Relaxed structures from a DFT study of Ag on Hf's site in HfO2 (Pca21)

They can include metastable forms and reference structures, such as a clean host or a free molecule. Learned potentials proposed many of the starting structures, and made any amorphous part.

A periodic cell (AgHf31O64, charge -3), relaxed in r2SCAN:
96
Lattice="10.4923 0 0 5.2462 -10.0601 0 5.2462 0 -10.1175" pbc="T T T"
Ag 10.652 -8.789 -10.086
Hf 15.916 -3.864 -10.095
Hf 13.282 -1.166 -10.099
O 14.511 -9.879 -8.871
O 11.877 -5.252 -8.855
O 9.258 -4.83 -8.864
O 11.839 -0.221 -8.877
O 19.628 -9.965 -8.781
O 17.128 -5.236 -8.841
O 14.52 -4.855 -8.849
O 6.717 -0.321 -8.731
O 16.438 -7.912 -8.29
O 8.563 -7.187 -8.287
O 13.812 -7.231 -8.33
O 5.933 -2.89 -8.273
O 11.202 -2.88 -8.299
O 8.6 -2.21 -8.294
O 13.828 -2.245 -8.298
O 11.206 -7.913 -7.847
Hf 12.906 -8.918 -7.573
Hf 18.207 -8.922 -7.632
Hf 10.298 -6.218 -7.551
Hf 15.56 -6.217 -7.601
Hf 7.686 -3.864 -7.595
Hf 12.936 -3.886 -7.585
Hf 10.304 -1.184 -7.617
Hf 5.076 -1.139 -7.616
O 11.724 -0.206 -6.369
O 14.341 -9.891 -6.343
O 9.098 -9.849 -6.3
O 6.44 -5.226 -6.323
O 11.7 -5.227 -6.301
O 9.066 -4.838 -6.315
O 14.325 -4.849 -6.33
O 6.458 -0.222 -6.264
O 7.186 -7.895 -5.798
O 15.044 -7.201 -5.799
O 7.175 -2.866 -5.771
O 12.42 -2.868 -5.762
O 4.542 -2.171 -5.775
O 9.803 -2.173 -5.781
O 9.799 -7.149 -5.686
O 12.5 -7.959 -5.606
Hf 10.683 -8.866 -5.065
Hf 15.931 -8.898 -5.094
Hf 5.422 -3.849 -5.06
Hf 13.301 -1.165 -5.063
Hf 8.037 -6.218 -5.037
Hf 13.3 -6.21 -5.036
Hf 10.663 -3.847 -5.037
Hf 8.051 -1.173 -5.047
O 11.895 -0.165 -3.866
O 9.3 -9.88 -3.802
O 14.55 -9.856 -3.828
O 6.693 -5.175 -3.802
O 11.915 -5.21 -3.786
O 9.298 -4.836 -3.788
O 14.54 -4.839 -3.808
O 6.674 -0.194 -3.77
O 5.96 -7.853 -3.327
O 8.598 -7.205 -3.268
O 5.944 -2.836 -3.254
O 8.587 -2.193 -3.287
O 11.181 -7.899 -3.209
O 13.816 -7.186 -3.244
O 11.185 -2.847 -3.233
O 3.322 -2.159 -3.247
Hf 7.668 -8.889 -2.52
Hf 12.954 -8.889 -2.521
Hf 5.073 -6.208 -2.508
Hf 10.319 -6.207 -2.525
Hf 7.7 -3.838 -2.524
Hf 12.932 -3.831 -2.514
Hf 5.079 -1.146 -2.518
Hf 10.33 -1.129 -2.481
O 14.174 -10.05 -1.384
O 1.392 -0.373 -1.387
O 9.114 -9.812 -1.269
O 6.445 -5.158 -1.278
O 11.713 -5.221 -1.271
O 9.075 -4.832 -1.272
O 3.834 -4.706 -1.282
O 6.407 -0.168 -1.261
O 7.293 -7.761 -0.898
O 4.461 -6.999 -0.806
O 12.427 -7.911 -0.693
O 9.855 -7.143 -0.687
O 1.928 -2.903 -0.656
O 7.147 -2.843 -0.726
O 9.798 -2.199 -0.701
O 4.538 -2.129 -0.704
Hf 10.646 -8.881 -0.008
Hf 8.031 -6.202 -0.012
Hf 13.316 -6.196 -0.018
Hf 5.388 -3.847 -0.009
Hf 2.76 -1.133 -0.013

A periodic cell (AgHf31O64, charge -1), relaxed in r2SCAN:
96
Lattice="10.4923 0 0 5.2462 -10.0601 0 5.2462 0 -10.1175" pbc="T T T"
Hf 13.281 -6.182 -10.109
Hf 18.526 -6.222 -10.089
Ag 10.741 -8.742 -9.952
O 14.521 -9.875 -8.883
O 19.748 -9.827 -8.927
O 11.897 -0.185 -8.885
O 6.627 -0.109 -8.903
O 11.881 -5.24 -8.83
O 17.133 -5.224 -8.836
O 9.251 -4.799 -8.847
O 14.507 -4.826 -8.85
O 16.432 -7.88 -8.311
O 8.572 -7.17 -8.269
O 13.806 -7.19 -8.303
O 11.189 -2.86 -8.325
O 5.942 -2.837 -8.31
O 8.537 -2.136 -8.294
O 13.811 -2.137 -8.297
O 11.211 -7.878 -7.735
Hf 18.182 -8.874 -7.622
Hf 15.558 -6.192 -7.578
Hf 7.686 -3.844 -7.584
Hf 12.931 -3.842 -7.576
Hf 10.313 -1.168 -7.617
Hf 5.07 -1.131 -7.637
Hf 12.958 -8.859 -7.536
Hf 10.289 -6.169 -7.502
O 9.098 -9.847 -6.372
O 11.718 -0.187 -6.376
O 14.361 -9.875 -6.346
O 6.438 -5.208 -6.315
O 11.708 -5.204 -6.283
O 9.055 -4.828 -6.297
O 14.316 -4.827 -6.319
O 6.496 -0.239 -6.349
O 7.181 -7.887 -5.797
O 15.054 -7.186 -5.782
O 7.171 -2.87 -5.766
O 12.408 -2.846 -5.782
O 4.553 -2.156 -5.807
O 9.802 -2.177 -5.808
O 12.539 -7.972 -5.572
O 9.793 -7.134 -5.633
Hf 10.7 -8.864 -5.106
Hf 15.921 -8.898 -5.091
Hf 5.415 -3.837 -5.056
Hf 8.06 -1.18 -5.071
Hf 13.306 -1.16 -5.096
Hf 8.023 -6.212 -5.018
Hf 13.311 -6.198 -5.012
Hf 10.664 -3.838 -5.018
O 11.902 -0.176 -3.878
O 9.283 -9.867 -3.839
O 14.538 -9.869 -3.843
O 6.66 -5.211 -3.777
O 11.92 -5.218 -3.77
O 9.289 -4.852 -3.777
O 14.55 -4.852 -3.782
O 6.653 -0.211 -3.816
O 5.949 -7.902 -3.272
O 5.951 -2.856 -3.252
O 3.328 -2.183 -3.286
O 8.592 -2.211 -3.303
O 11.159 -7.912 -3.225
O 8.531 -7.197 -3.187
O 13.829 -7.19 -3.201
O 11.202 -2.866 -3.226
Hf 12.938 -8.902 -2.557
Hf 5.073 -1.159 -2.563
Hf 7.664 -8.946 -2.54
Hf 5.095 -6.235 -2.515
Hf 10.304 -6.227 -2.523
Hf 12.945 -3.853 -2.506
Hf 7.702 -3.847 -2.529
Hf 10.318 -1.144 -2.502
O 14.187 -10.027 -1.404
O 1.394 -0.406 -1.411
O 9.118 -9.845 -1.29
O 6.459 -5.222 -1.252
O 11.688 -5.249 -1.254
O 3.836 -4.892 -1.258
O 9.072 -4.837 -1.257
O 6.411 -0.196 -1.281
O 4.522 -2.194 -0.756
O 7.155 -7.908 -0.709
O 12.413 -7.905 -0.712
O 4.55 -7.177 -0.678
O 9.756 -7.197 -0.698
O 1.956 -2.935 -0.669
O 7.152 -2.865 -0.73
O 9.796 -2.195 -0.716
Hf 2.799 -1.163 -0.051
Hf 10.657 -8.893 -0.021
Hf 5.404 -3.87 0.001
Hf 10.671 -3.862 -0.001
Hf 8.03 -1.169 -0.04

A periodic cell (AgHf31O64, charge -1, atomic moments summing to 1.9 μB), relaxed in r2SCAN:
96
Lattice="10.4923 0 0 5.2462 -10.0601 0 5.2462 0 -10.1175" pbc="T T T"
Hf 18.538 -6.214 -10.109
Hf 15.916 -3.864 -10.114
Ag 10.743 -8.766 -9.935
O 14.528 -9.873 -8.865
O 19.724 -9.893 -8.854
O 11.887 -0.195 -8.867
O 11.882 -5.24 -8.845
O 17.137 -5.227 -8.841
O 9.26 -4.81 -8.848
O 14.515 -4.835 -8.848
O 6.684 -0.221 -8.81
O 16.44 -7.89 -8.302
O 8.574 -7.182 -8.286
O 13.814 -7.208 -8.315
O 5.937 -2.863 -8.295
O 11.193 -2.867 -8.312
O 8.561 -2.163 -8.296
O 13.815 -2.174 -8.286
O 11.199 -7.898 -7.997
Hf 12.973 -8.901 -7.565
Hf 18.191 -8.889 -7.61
Hf 15.561 -6.204 -7.586
Hf 12.933 -3.856 -7.578
Hf 7.679 -3.849 -7.586
Hf 5.071 -1.158 -7.599
Hf 10.316 -1.179 -7.605
Hf 10.284 -6.152 -7.548
O 11.713 -0.194 -6.351
O 9.088 -9.857 -6.331
O 14.343 -9.88 -6.332
O 6.442 -5.221 -6.317
O 11.694 -5.206 -6.303
O 9.062 -4.835 -6.311
O 14.318 -4.838 -6.32
O 6.472 -0.211 -6.309
O 7.176 -7.892 -5.788
O 15.036 -7.203 -5.787
O 7.168 -2.866 -5.77
O 12.412 -2.855 -5.771
O 4.547 -2.166 -5.775
O 9.797 -2.175 -5.792
O 12.449 -7.91 -5.724
O 9.794 -7.171 -5.722
Hf 10.674 -8.879 -5.067
Hf 15.923 -8.893 -5.075
Hf 8.052 -1.181 -5.053
Hf 13.297 -1.167 -5.066
Hf 8.035 -6.216 -5.034
Hf 13.299 -6.198 -5.038
Hf 5.419 -3.851 -5.05
Hf 10.664 -3.838 -5.025
O 9.284 -9.872 -3.807
O 14.537 -9.865 -3.823
O 6.671 -5.207 -3.79
O 11.916 -5.215 -3.786
O 9.29 -4.849 -3.788
O 14.54 -4.848 -3.788
O 6.663 -0.196 -3.792
O 11.899 -0.181 -3.837
O 5.952 -7.884 -3.281
O 3.32 -2.171 -3.254
O 8.584 -2.195 -3.282
O 11.181 -7.895 -3.244
O 8.565 -7.205 -3.231
O 13.819 -7.202 -3.246
O 5.947 -2.852 -3.248
O 11.193 -2.856 -3.228
Hf 7.669 -8.911 -2.52
Hf 12.946 -8.897 -2.527
Hf 5.082 -6.228 -2.511
Hf 10.316 -6.215 -2.528
Hf 12.939 -3.85 -2.515
Hf 7.699 -3.849 -2.527
Hf 5.072 -1.163 -2.535
Hf 10.316 -1.141 -2.492
O 14.207 -10.002 -1.361
O 9.102 -9.848 -1.273
O 6.458 -5.2 -1.267
O 11.7 -5.233 -1.265
O 3.83 -4.828 -1.261
O 9.079 -4.835 -1.266
O 1.324 -0.313 -1.338
O 6.414 -0.186 -1.265
O 7.22 -7.852 -0.766
O 12.415 -7.9 -0.711
O 9.797 -7.182 -0.707
O 4.526 -7.116 -0.722
O 1.937 -2.9 -0.683
O 7.156 -2.857 -0.724
O 4.532 -2.173 -0.729
O 9.791 -2.198 -0.709
Hf 10.658 -8.885 -0.008
Hf 8.042 -6.184 0
Hf 5.409 -3.857 -0.008
Hf 2.787 -1.159 -0.029
Hf 8.039 -1.168 -0.009

A periodic cell (AgHf31O64, charge +1), relaxed in r2SCAN:
96
Lattice="10.4923 0 0 5.2462 -10.0601 0 5.2462 0 -10.1175" pbc="T T T"
Hf 18.504 -6.232 -10.074
Hf 13.299 -6.142 -10.092
Ag 10.816 -8.806 -9.916
O 14.544 -9.877 -8.861
O 19.813 -9.854 -8.915
O 6.672 -0.155 -8.86
O 11.931 -0.16 -8.856
O 11.874 -5.228 -8.83
O 17.134 -5.216 -8.841
O 9.252 -4.797 -8.833
O 14.504 -4.821 -8.846
O 16.441 -7.863 -8.317
O 8.58 -7.181 -8.28
O 13.818 -7.192 -8.309
O 5.941 -2.843 -8.317
O 11.19 -2.846 -8.329
O 8.536 -2.131 -8.302
O 13.809 -2.126 -8.288
O 11.187 -7.903 -8.062
Hf 13.018 -8.883 -7.555
Hf 18.174 -8.855 -7.578
Hf 15.56 -6.19 -7.571
Hf 7.674 -3.842 -7.578
Hf 12.925 -3.829 -7.567
Hf 5.068 -1.18 -7.58
Hf 10.333 -1.17 -7.586
Hf 10.275 -6.118 -7.533
O 9.076 -9.863 -6.359
O 14.337 -9.87 -6.323
O 6.436 -5.21 -6.314
O 11.684 -5.182 -6.301
O 9.053 -4.832 -6.307
O 14.306 -4.83 -6.313
O 6.478 -0.196 -6.346
O 11.696 -0.177 -6.324
O 7.15 -7.881 -5.777
O 12.396 -7.863 -5.806
O 15.011 -7.209 -5.784
O 7.145 -2.857 -5.779
O 12.391 -2.838 -5.78
O 4.534 -2.161 -5.778
O 9.778 -2.173 -5.804
O 9.769 -7.183 -5.742
Hf 10.65 -8.886 -5.076
Hf 8.036 -1.182 -5.059
Hf 13.281 -1.167 -5.064
Hf 15.902 -8.887 -5.047
Hf 8.022 -6.205 -5.033
Hf 13.288 -6.177 -5.032
Hf 5.407 -3.847 -5.043
Hf 10.648 -3.828 -5.015
O 9.265 -9.865 -3.816
O 14.52 -9.878 -3.825
O 6.646 -5.222 -3.782
O 11.907 -5.213 -3.784
O 9.277 -4.859 -3.787
O 14.53 -4.851 -3.779
O 6.642 -0.193 -3.813
O 11.895 -0.202 -3.793
O 11.177 -7.885 -3.278
O 13.827 -7.218 -3.25
O 3.319 -2.182 -3.263
O 8.58 -2.209 -3.295
O 5.953 -7.901 -3.244
O 8.541 -7.203 -3.216
O 5.948 -2.859 -3.248
O 11.194 -2.864 -3.224
Hf 7.685 -8.915 -2.533
Hf 12.927 -8.902 -2.536
Hf 5.09 -6.23 -2.527
Hf 10.313 -6.212 -2.531
Hf 7.693 -3.858 -2.526
Hf 12.935 -3.865 -2.517
Hf 5.064 -1.174 -2.547
Hf 10.277 -1.159 -2.505
O 14.186 -10.005 -1.372
O 9.062 -9.887 -1.276
O 6.463 -5.233 -1.256
O 11.681 -5.232 -1.257
O 9.078 -4.834 -1.26
O 1.235 -0.225 -1.284
O 6.384 -0.188 -1.265
O 3.824 -4.932 -1.241
O 7.189 -7.91 -0.656
O 12.395 -7.888 -0.728
O 4.586 -7.205 -0.653
O 9.731 -7.217 -0.727
O 1.918 -2.877 -0.718
O 7.148 -2.866 -0.727
O 4.513 -2.213 -0.748
O 9.776 -2.195 -0.72
Hf 10.654 -8.89 -0.003
Hf 5.409 -3.872 -0.003
Hf 10.656 -3.858 -0.008
Hf 2.81 -1.192 -0.028
Hf 8.021 -1.172 -0.03

A periodic cell (AgHf31O64, charge -2, atomic moments summing to 1 μB), relaxed in r2SCAN:
96
Lattice="10.4923 0 0 5.2462 -10.0601 0 5.2462 0 -10.1175" pbc="T T T"
Hf 15.916 -3.863 -10.109
Ag 10.706 -8.751 -10.016
O 14.517 -9.876 -8.879
O 19.686 -9.89 -8.862
O 11.882 -5.242 -8.85
O 9.256 -4.813 -8.858
O 14.516 -4.839 -8.851
O 11.868 -0.203 -8.882
O 17.132 -5.228 -8.842
O 6.667 -0.207 -8.824
O 16.439 -7.895 -8.303
O 8.574 -7.18 -8.285
O 13.813 -7.211 -8.321
O 5.938 -2.859 -8.296
O 11.195 -2.869 -8.312
O 8.567 -2.168 -8.294
O 13.818 -2.186 -8.296
O 11.219 -7.882 -7.814
Hf 12.934 -8.89 -7.559
Hf 18.198 -8.9 -7.632
Hf 15.562 -6.203 -7.593
Hf 7.685 -3.85 -7.592
Hf 12.937 -3.862 -7.584
Hf 10.309 -1.174 -7.617
Hf 5.072 -1.128 -7.634
Hf 10.296 -6.186 -7.527
O 11.722 -0.195 -6.375
O 14.351 -9.881 -6.345
O 9.099 -9.848 -6.341
O 6.44 -5.215 -6.322
O 11.705 -5.212 -6.297
O 9.06 -4.831 -6.309
O 14.322 -4.838 -6.327
O 6.474 -0.223 -6.308
O 7.183 -7.888 -5.798
O 15.048 -7.192 -5.792
O 7.171 -2.866 -5.771
O 12.414 -2.855 -5.774
O 4.546 -2.162 -5.789
O 9.801 -2.172 -5.794
O 9.794 -7.144 -5.664
O 12.512 -7.963 -5.596
Hf 10.689 -8.866 -5.08
Hf 15.926 -8.897 -5.095
Hf 5.418 -3.841 -5.06
Hf 8.053 -1.174 -5.06
Hf 13.304 -1.16 -5.081
Hf 8.029 -6.211 -5.029
Hf 13.303 -6.203 -5.029
Hf 10.663 -3.842 -5.03
O 11.9 -0.166 -3.873
O 9.291 -9.873 -3.82
O 14.543 -9.861 -3.837
O 6.674 -5.193 -3.791
O 11.917 -5.211 -3.782
O 9.293 -4.843 -3.786
O 14.543 -4.845 -3.799
O 6.663 -0.201 -3.793
O 5.951 -7.876 -3.299
O 5.946 -2.846 -3.252
O 3.325 -2.169 -3.266
O 8.589 -2.2 -3.297
O 11.17 -7.904 -3.218
O 8.56 -7.198 -3.224
O 13.819 -7.185 -3.224
O 11.195 -2.855 -3.233
Hf 7.665 -8.916 -2.528
Hf 12.945 -8.895 -2.538
Hf 5.079 -6.22 -2.511
Hf 10.311 -6.214 -2.527
Hf 7.702 -3.842 -2.529
Hf 12.939 -3.84 -2.512
Hf 5.076 -1.152 -2.538
Hf 10.326 -1.135 -2.493
O 14.188 -10.032 -1.395
O 1.383 -0.378 -1.395
O 9.112 -9.83 -1.279
O 6.451 -5.191 -1.268
O 11.701 -5.232 -1.267
O 3.833 -4.8 -1.274
O 9.072 -4.836 -1.268
O 6.41 -0.18 -1.27
O 7.216 -7.838 -0.801
O 4.497 -7.092 -0.75
O 12.418 -7.906 -0.703
O 9.807 -7.17 -0.698
O 1.94 -2.915 -0.667
O 7.15 -2.853 -0.729
O 4.528 -2.16 -0.729
O 9.797 -2.197 -0.711
Hf 10.65 -8.886 -0.015
Hf 8.034 -6.195 -0.009
Hf 13.298 -6.204 -0.001
Hf 5.396 -3.855 -0.008
Hf 8.035 -1.164 -0.014
Hf 2.772 -1.143 -0.032

A periodic cell (AgHf31O64, atomic moments summing to 0.9 μB), relaxed in r2SCAN:
96
Lattice="10.4923 0 0 5.2462 -10.0601 0 5.2462 0 -10.1175" pbc="T T T"
Hf 13.288 -6.164 -10.101
Hf 18.504 -6.22 -10.084
Ag 10.757 -8.769 -9.93
O 14.528 -9.877 -8.87
O 19.768 -9.829 -8.908
O 11.907 -0.172 -8.872
O 6.641 -0.123 -8.878
O 11.869 -5.234 -8.834
O 17.128 -5.218 -8.835
O 9.245 -4.792 -8.84
O 14.499 -4.826 -8.847
O 16.434 -7.869 -8.314
O 8.578 -7.172 -8.274
O 13.807 -7.197 -8.305
O 11.187 -2.854 -8.33
O 5.934 -2.837 -8.311
O 8.531 -2.128 -8.296
O 13.805 -2.129 -8.291
O 11.199 -7.889 -7.918
Hf 13.003 -8.892 -7.554
Hf 18.171 -8.865 -7.599
Hf 15.554 -6.191 -7.574
Hf 7.672 -3.832 -7.581
Hf 12.925 -3.834 -7.573
Hf 5.065 -1.153 -7.605
Hf 10.319 -1.174 -7.6
Hf 10.265 -6.114 -7.52
O 9.083 -9.852 -6.359
O 11.703 -0.18 -6.355
O 14.347 -9.873 -6.33
O 6.431 -5.207 -6.314
O 11.687 -5.189 -6.297
O 9.046 -4.827 -6.303
O 14.304 -4.829 -6.316
O 6.479 -0.208 -6.343
O 7.158 -7.88 -5.788
O 15.024 -7.198 -5.781
O 7.152 -2.862 -5.77
O 12.396 -2.841 -5.783
O 4.538 -2.157 -5.791
O 9.787 -2.175 -5.803
O 12.44 -7.904 -5.729
O 9.779 -7.163 -5.702
Hf 10.662 -8.88 -5.076
Hf 15.908 -8.894 -5.067
Hf 8.046 -1.182 -5.059
Hf 13.287 -1.163 -5.076
Hf 8.021 -6.211 -5.022
Hf 13.291 -6.182 -5.027
Hf 5.405 -3.841 -5.048
Hf 10.653 -3.83 -5.01
O 9.27 -9.871 -3.821
O 14.526 -9.873 -3.83
O 6.65 -5.217 -3.78
O 11.911 -5.213 -3.778
O 9.282 -4.859 -3.783
O 14.537 -4.853 -3.782
O 6.649 -0.197 -3.811
O 11.894 -0.178 -3.849
O 5.947 -7.901 -3.253
O 11.172 -7.898 -3.252
O 3.32 -2.183 -3.27
O 8.586 -2.21 -3.296
O 8.534 -7.208 -3.203
O 13.824 -7.208 -3.236
O 5.947 -2.857 -3.249
O 11.197 -2.862 -3.223
Hf 5.066 -1.166 -2.551
Hf 7.666 -8.944 -2.527
Hf 12.937 -8.904 -2.539
Hf 5.087 -6.231 -2.52
Hf 10.303 -6.222 -2.526
Hf 7.697 -3.853 -2.529
Hf 12.938 -3.859 -2.508
Hf 10.31 -1.145 -2.496
O 14.198 -10.009 -1.379
O 1.337 -0.342 -1.356
O 9.099 -9.859 -1.277
O 6.456 -5.227 -1.254
O 11.678 -5.243 -1.257
O 3.825 -4.911 -1.252
O 9.069 -4.837 -1.259
O 6.403 -0.193 -1.273
O 4.511 -2.199 -0.751
O 7.153 -7.907 -0.675
O 12.4 -7.895 -0.718
O 4.553 -7.187 -0.661
O 9.741 -7.206 -0.711
O 1.938 -2.921 -0.681
O 7.146 -2.863 -0.729
O 9.783 -2.195 -0.714
Hf 10.652 -8.892 -0.014
Hf 5.401 -3.868 -0.006
Hf 10.659 -3.861 -0.002
Hf 2.786 -1.174 -0.048
Hf 8.025 -1.167 -0.033

A periodic cell (AgHf63O128, charge -3), relaxed in r2SCAN:
192
Lattice="0 10.0601 10.1175 0 10.0601 -10.1175 -10.4923 10.0601 0" pbc="T T T"
O -6.458 15.274 -8.86
O -1.366 10.165 -8.776
O -3.858 14.922 -8.843
O -9.008 19.805 -8.729
O -1.932 12.943 -8.275
O -7.126 17.909 -8.287
Hf -0.17 8.928 -7.614
Hf -2.782 11.208 -7.616
Hf -5.413 13.921 -7.595
Hf -8.048 16.27 -7.582
O -1.398 10.277 -6.292
O -4.043 14.907 -6.319
O -6.662 15.274 -6.326
O -9.281 19.901 -6.262
O -0.707 7.893 -5.767
O -3.315 12.231 -5.757
O -5.937 12.914 -5.798
O -8.563 17.255 -5.761
O -3.333 17.271 -5.779
O -5.953 17.952 -5.76
O -0.703 12.982 -5.656
O -8.487 22.23 -5.585
Hf -2.432 8.896 -5.059
Hf -5.062 11.241 -5.059
Hf -7.687 13.911 -5.051
Hf -10.319 16.272 -5.057
Hf -5.074 16.272 -5.053
Hf -10.303 21.318 -5.065
Hf -2.462 13.919 -5.035
Hf -7.709 18.954 -5.047
O -1.213 5.223 -3.808
O -3.821 9.881 -3.801
O -6.439 10.23 -3.81
O -1.199 10.265 -3.786
O -9.047 14.934 -3.81
O -3.832 14.92 -3.787
O -6.444 15.291 -3.794
O -1.206 15.284 -3.781
O -9.083 19.931 -3.766
O -3.831 19.934 -3.794
O -6.459 20.321 -3.79
O -9.075 24.975 -3.771
O -7.112 12.901 -3.306
O -1.905 17.919 -3.291
O -1.92 7.91 -3.239
O -4.529 12.236 -3.247
O -1.939 12.942 -3.202
O -9.797 17.277 -3.248
O -4.546 17.276 -3.244
O -7.177 17.961 -3.235
O -9.811 22.289 -3.193
O -7.17 23.009 -3.197
Hf -0.188 3.846 -2.517
Hf -2.802 6.225 -2.536
Hf -5.417 8.903 -2.523
Hf -0.169 8.903 -2.523
Hf -8.063 11.233 -2.513
Hf -2.788 11.236 -2.527
Hf -5.419 13.916 -2.526
Hf -0.178 13.927 -2.515
Hf -8.05 16.269 -2.525
Hf -2.792 16.279 -2.521
Hf -5.432 18.955 -2.521
Hf -8.054 21.309 -2.527
O -1.579 20.134 -1.377
O -1.43 5.363 -1.271
O -4.016 9.875 -1.272
O -6.588 10.305 -1.268
O -1.41 10.266 -1.265
O -4.034 14.908 -1.266
O -9.3 14.961 -1.283
O -6.662 15.29 -1.272
O -1.421 15.281 -1.26
O -9.293 19.946 -1.261
O -4.12 19.957 -1.263
O -6.697 20.31 -1.265
O -9.29 24.953 -1.253
O -8.438 12.363 -0.895
O -0.81 3.048 -0.821
O -3.349 7.233 -0.724
O -5.959 7.896 -0.735
O -0.695 7.931 -0.693
O -3.309 12.225 -0.71
O -0.703 12.929 -0.701
O -5.877 12.971 -0.69
O -8.588 17.281 -0.716
O -3.345 17.263 -0.725
O -5.964 17.947 -0.71
O -0.692 17.926 -0.698
O -8.572 22.294 -0.699
O -3.349 22.291 -0.713
O -5.954 22.991 -0.714
O -8.542 27.261 -0.647
Hf -2.431 3.868 -0.007
Hf -5.081 6.22 0.009
Hf -7.714 8.925 -0.005
Hf -2.45 8.898 0
Hf -5.074 11.243 -0.003
Ag -10.332 11.338 0.038
Hf -7.703 13.919 -0.004
Hf -2.455 13.92 0.002
Hf -10.348 16.266 -0.004
Hf -5.076 16.263 0.002
Hf -7.711 18.948 0.003
Hf -2.462 18.952 0.027
Hf -10.324 21.3 0.001
Hf -5.095 21.301 0.007
Hf -7.697 23.988 0.001
Hf -10.316 26.328 0.032
O -1.236 5.246 1.265
O -3.829 9.88 1.261
O -6.439 10.237 1.255
O -1.211 10.257 1.26
O -9.107 14.879 1.269
O -3.841 14.897 1.261
O -1.211 15.249 1.263
O -6.459 15.297 1.277
O -9.092 19.929 1.254
O -3.906 19.909 1.256
O -6.485 20.313 1.264
O -9.074 24.94 1.277
O -4.531 7.218 1.806
O -1.925 7.895 1.811
O -4.548 12.234 1.828
O -7.174 12.901 1.797
O -1.928 12.911 1.811
O -9.792 17.258 1.82
O -4.551 17.257 1.817
O -7.179 17.946 1.818
O -1.901 17.875 1.81
O -9.794 22.288 1.809
O -4.542 22.29 1.812
O -7.16 22.975 1.801
O -9.804 27.289 1.851
O -9.783 12.211 2.292
Hf -2.801 6.202 2.529
Hf -5.429 8.887 2.533
Hf -0.179 8.886 2.522
Hf -2.805 11.233 2.534
Hf -5.443 13.911 2.531
Hf -0.174 13.914 2.533
Hf -8.06 16.251 2.536
Hf -2.801 16.253 2.537
Hf -5.432 18.948 2.523
Hf -8.046 21.294 2.52
Hf -0.198 3.85 2.583
Hf -8.074 11.209 2.554
O -1.429 5.235 3.812
O -4.042 9.875 3.794
O -6.655 10.239 3.799
O -1.42 10.241 3.778
O -9.282 14.907 3.823
O -4.056 14.899 3.793
O -6.67 15.279 3.796
O -1.421 15.277 3.788
O -9.284 19.936 3.761
O -4.03 19.928 3.786
O -6.66 20.311 3.787
O -9.299 24.96 3.798
O -0.698 7.887 4.326
O -3.334 12.231 4.338
O -5.945 12.927 4.347
O -0.718 12.915 4.317
O -8.576 17.268 4.347
O -3.326 17.263 4.349
O -5.951 17.948 4.335
O -8.569 22.306 4.303
Hf -10.316 21.293 5.045
Hf -2.438 8.885 5.071
Hf -5.077 11.234 5.059
Hf -7.695 13.921 5.095
Hf -2.453 13.915 5.058
Hf -10.321 16.28 5.09
Hf -5.078 16.269 5.059
Hf -7.7 18.956 5.064
O -1.197 10.259 6.296
O -3.833 14.911 6.319
O -6.446 15.285 6.327
O -9.09 19.96 6.26
O -1.935 12.907 6.823
O -9.772 22.328 6.799
O -4.565 12.242 6.86
O -9.788 17.273 6.894
O -4.55 17.279 6.859
O -7.166 17.949 6.865
Hf -0.163 8.932 7.648
Hf -2.802 11.232 7.603
Hf -5.414 13.926 7.599
Hf -8.052 16.289 7.623
O -9.083 19.743 8.739
O -4.039 14.923 8.85
O -6.655 15.284 8.852
